Relaxed structures: WMoCo

In WMoCo, every W atom was replaced by Ti, Nb or Ta. Each began in the structure of WMoCo, and the atoms and the lattice relaxed within its symmetry.

WMoCo (P3m1), spin-polarized, unstable to distortion according to a learned potential, relaxed in PBEsol (VASP):
{"group": "P3m1", "cell": {"a": 2.699, "c": 6.656}, "sites": [["Co", "1a", 0, 0, 0.3338], ["Mo", "1c", "2/3", "1/3", 0.6472], ["W", "1b", "1/3", "2/3", 0.0191]]}

TiMoCo (P3m1), spin-polarized, unstable to distortion according to a learned potential, relaxed in r2SCAN (VASP):
{"group": "P3m1", "cell": {"a": 2.78, "c": 6.498}, "sites": [["Co", "1a", 0, 0, 0.3283], ["Mo", "1c", "2/3", "1/3", 0.652], ["Ti", "1b", "1/3", "2/3", 0.0197]]}

TiMoCo (P3m1), spin-polarized, unstable to distortion according to a learned potential, relaxed in PBEsol (VASP):
{"group": "P3m1", "cell": {"a": 2.744, "c": 6.385}, "sites": [["Co", "1a", 0, 0, 0.3279], ["Mo", "1c", "2/3", "1/3", 0.6484], ["Ti", "1b", "1/3", "2/3", 0.0237]]}

NbMoCo (P3m1), spin-polarized, unstable to distortion according to a learned potential, relaxed in PBEsol (VASP):
{"group": "P3m1", "cell": {"a": 2.729, "c": 6.746}, "sites": [["Co", "1a", 0, 0, 0.3412], ["Mo", "1c", "2/3", "1/3", 0.6408], ["Nb", "1b", "1/3", "2/3", 0.018]]}

TaMoCo (P3m1), spin-polarized, unstable to distortion according to a learned potential, relaxed in PBEsol (VASP):
{"group": "P3m1", "cell": {"a": 2.751, "c": 6.687}, "sites": [["Co", "1a", 0, 0, 0.3395], ["Mo", "1c", "2/3", "1/3", 0.642], ["Ta", "1b", "1/3", "2/3", 0.0185]]}

TiMoCo (P3m1), held on the lattice of WMoCo, spin-polarized, relaxed in r2SCAN (VASP):
{"group": "P3m1", "cell": {"a": 2.709, "c": 6.857}, "sites": [["Co", "1a", 0, 0, 0.3306], ["Mo", "1c", "2/3", "1/3", 0.653], ["Ti", "1b", "1/3", "2/3", 0.0164]]}

TiMoCo (P3m1), held on the lattice of WMoCo, spin-polarized, relaxed in PBEsol (VASP):
{"group": "P3m1", "cell": {"a": 2.699, "c": 6.656}, "sites": [["Co", "1a", 0, 0, 0.3306], ["Mo", "1c", "2/3", "1/3", 0.6472], ["Ti", "1b", "1/3", "2/3", 0.0222]]}
